Relaxed structures: Ba2Cu2SSe2

In Ba2Cu2SSe2, a fraction x of the S atoms was replaced by Te. Every composition used one cell of 14 atoms with 2 of these sites, and the atoms and the lattice relaxed.

Ba2Cu2SSe2 (P-1), relaxed in HSE06 (VASP):
{"group": "P-1", "cell": {"a": 4.203, "b": 6.536, "c": 7.292, "alpha": 68.08, "beta": 73.26, "gamma": 71.28}, "sites": [["Ba", "2i", 0.4467, 0.7959, 0.3104], ["Cu", "2i", 0.2114, 0.6525, 0.9241], ["S", "1a", 0, 0, 0], ["Se", "2i", 0.1828, 0.3547, 0.2803]]}

Ba2Cu2SSe2 (started in P-1), relaxed in PBEsol (GPAW) (doubtful: it relaxed to a cell whose proportions differ from the given one's by over 8%):
{"group": "C2/m", "cell": {"a": 12.147, "b": 4.142, "c": 7.715, "beta": 121.36}, "sites": [["Ba", "4i", 0.0526, 0.5, 0.3117], ["Cu", "4i", 0.2124, 0, 0.0727], ["S", "2a", 0, 0, 0], ["Se", "4i", 0.1828, 0, 0.7217]]}

Ba2Cu2SSe2 (P-1), relaxed in r2SCAN (VASP):
{"group": "P-1", "cell": {"a": 4.184, "b": 6.498, "c": 7.289, "alpha": 68.37, "beta": 73.33, "gamma": 71.23}, "sites": [["Ba", "2i", 0.4471, 0.7944, 0.3116], ["Cu", "2i", 0.2123, 0.6489, 0.9283], ["S", "1a", 0, 0, 0], ["Se", "2i", 0.1834, 0.3548, 0.2775]]}

Ba4Cu4TeSSe4 (P-1), relaxed in PBEsol (GPAW) (doubtful: it relaxed to a cell whose proportions differ from the given one's by over 8%):
{"group": "P-1", "cell": {"a": 6.53, "b": 7.279, "c": 8.446, "alpha": 107.21, "beta": 107.84, "gamma": 100.11}, "sites": [["Ba", "2i", 0.2031, 0.3327, 0.8673], ["Ba", "2i", 0.2196, 0.3229, 0.3994], ["Cu", "2i", 0.3485, 0.9308, 0.5685], ["Cu", "2i", 0.3861, 0.921, 0.0795], ["S", "1b", 0, 0, 0.5], ["Se", "2i", 0.3554, 0.7258, 0.7646], ["Se", "2i", 0.3628, 0.7216, 0.2736], ["Te", "1a", 0, 0, 0]]}

Ba2Cu2TeSe2 (P-1), relaxed in HSE06 (VASP):
{"group": "P-1", "cell": {"a": 4.392, "b": 6.504, "c": 7.991, "alpha": 74.9, "beta": 74.11, "gamma": 70.31}, "sites": [["Ba", "2i", 0.4821, 0.3089, 0.7266], ["Cu", "2i", 0.2121, 0.9063, 0.6693], ["Se", "2i", 0.1774, 0.2461, 0.4], ["Te", "1a", 0, 0, 0]]}

Ba2Cu2TeSe2 (started in P-1), relaxed in PBEsol (GPAW) (doubtful: it relaxed to a cell whose proportions differ from the given one's by over 8%):
{"group": "C2/m", "cell": {"a": 11.775, "b": 4.386, "c": 8.895, "beta": 122.37}, "sites": [["Ba", "4i", 0.0233, 0.5, 0.7307], ["Cu", "4i", 0.2088, 0, 0.3323], ["Se", "4i", 0.1801, 0, 0.5978], ["Te", "2a", 0, 0, 0]]}

Ba2Cu2TeSe2 (P-1), relaxed in r2SCAN (VASP):
{"group": "P-1", "cell": {"a": 4.412, "b": 6.41, "c": 7.981, "alpha": 76.02, "beta": 73.97, "gamma": 69.88}, "sites": [["Ba", "2i", 0.4779, 0.3146, 0.7293], ["Cu", "2i", 0.2096, 0.9115, 0.6679], ["Se", "2i", 0.1809, 0.2394, 0.3999], ["Te", "1a", 0, 0, 0]]}
